Tetragonal Zr3CoZn2 from first principles

This crystal was derived from Zr3RuZn2 (P4/mmm) by replacing Ru by Co.

How was it computed?
r2SCAN: meta-GGA DFT (our DFT code), gave the structure
HSE06: hybrid DFT (our DFT code), relaxed for itself
PBEsol: plane-wave DFT (our DFT code), relaxed for itself
PBEsol+SOC: plane-wave DFT (VASP), at the r2SCAN geometry

Computing times, on virtual CPUs of a shared AMD EPYC server
Method | k-points | One run
r2SCAN (our DFT code) | 12×12×4 | 56 s on 1 CPU
PBEsol (our DFT code) | 12×12×4 | 38 s on 1 CPU
PBEsol+SOC (VASP) | 12×12×4 | not given
r2SCAN+rVV10 (our DFT code) | 12×12×4 | 38 s on 1 CPU
HSE06 (our DFT code) | 10×10×3 | 58 s on 4 CPUs
HSEsol (our DFT code) | 10×10×3 | 45 s on 4 CPUs
PBEsol+DMFT (w2dynamics) | 12×12×4 | not given
One run is the wall time to compute the 6-atom cell from scratch, at fixed geometry with those k-points, plus any analysis of its bands, orbitals and charges, which differs between methods. DMFT's k-points and times are for primitive cells, which can have fewer atoms, and one run covers its bands and all the iterations of its loop.

The properties listed below are for a state without spin. A further run found that under PBEsol a magnetic state lies lower, so the missing moment comes from the set-up and isn't that functional's prediction. Bulk Zr3CoZn2 was computed without spin, since parallel spins gain little or nothing in it. At its relaxed geometry under PBEsol, an antiparallel start keeps its moments and ends about 20 meV per magnetic atom lower, so the moment, gap and stability given are not the ground state's. HSE06 tends to make a metal's bands too wide and its moments too large, so a GGA is often nearer to measurement. The density of states is a broadened average over interpolated bands, and can be 20% or more from the value at the Fermi level itself.

What does the calculation predict?
Property | Method and value
Formation energy (eV/atom) | r2SCAN gives −0.250, HSE06 gives −0.155, PBEsol gives −0.288
Volume per atom (Å³) | r2SCAN gives 17.47, HSE06 gives 17.51, PBEsol gives 17.01
Bulk modulus (GPa) | PBEsol gives 131
Density of states at E_F (states/eV per atom) | r2SCAN gives 0.57, HSE06 gives 0.34, PBEsol gives 0.62, PBEsol+SOC gives 0.64
Highest phonon at Γ (cm⁻¹) | r2SCAN gives 221, HSE06 gives 224, PBEsol gives 222

It has no band gap in r2SCAN, and the states at the Fermi level are mainly Zr d and Co d. It has none in HSE06 or HSEsol either. Dynamical mean-field theory (PBEsol+DMFT in w2dynamics; U = 7.3 eV and J = 0.88 eV on Co d) describes the paramagnet at 600 K. Such results depend on U and J. The paramagnet is a Fermi liquid. It has a mass enhancement of 1.3 and no large unscreened d moment.

What is known of its stability?
At 0 K, r2SCAN finds no imaginary vibration at the zone centre, though HSE06 finds it unstable against strain.

Where are the atoms?
Tetragonal, P4/mmm (No. 123), with a = 3.264 Å, c = 9.840 Å
Zn 2h (1/2, 1/2, 0.173)
Zr 1a (0, 0, 0), 2g (0, 0, 0.346)
Co 1d (1/2, 1/2, 1/2)